AgBeSb (P63mc)

AgBeSb was modelled from LiBeSb (P63mc) by replacing Li by Ag.

Structure relaxed by PBEsol in the program VASP. Relaxed separately: the machine-learned potential PET-MAD-S 1.6 and LAK (VASP).

Computing times, on virtual CPUs of a shared server
Method | k-points | One run
PBEsol (VASP) | 9×9×5 | 45 s on 1 CPU
LAK (VASP) | 9×9×5 | 2.5 min on 1 CPU
HSE03 (VASP) | 5×5×3 | 6.5 min on 2 CPUs
PET-MAD-S 1.6 | n/a | under 1 s on 1 CPU
One run is the wall time to compute the 6-atom cell from scratch, at fixed geometry with those k-points, plus any analysis of its bands, orbitals and charges, which differs between methods.

The density of states is a broadened average over interpolated bands, and can be 20% or more from the value at the Fermi level itself.

The crystal is hexagonal (P63mc). Its primitive cell in JSON:
{"lattice_angstrom": [[4.3592, 0.0, 0.0], [-2.1796, 3.7751, 0.0], [0.0, 0.0, 6.9841]], "species": ["Ag", "Ag", "Be", "Be", "Sb", "Sb"], "fractional": [[0.0, 0.0, 0.5652], [0.0, 0.0, 0.0652], [0.6667, 0.3333, 0.5682], [0.3333, 0.6667, 0.0682], [0.6667, 0.3333, 0.9166], [0.3333, 0.6667, 0.4166]]}

Property | PBEsol | PET-MAD-S 1.6 | LAK
Formation energy (eV/atom) | 0.174 | 0.195 | 0.246
Volume per atom (Å³) | 19.16 | 19.93 | 21.19
Bulk modulus (GPa) | 59 | 56 | n/a
Density of states at E_F (states/eV per atom) | 0.10 | n/a | 0.06
Shear modulus (GPa) | 23 | 18 | n/a
Debye temperature from elasticity (K) | 228 | 203 | n/a

It has no band gap in PBEsol.

At 0 K, PET-MAD-S 1.6 finds no imaginary vibration in a supercell of 24 atoms. In PBEsol it is unstable against its elements.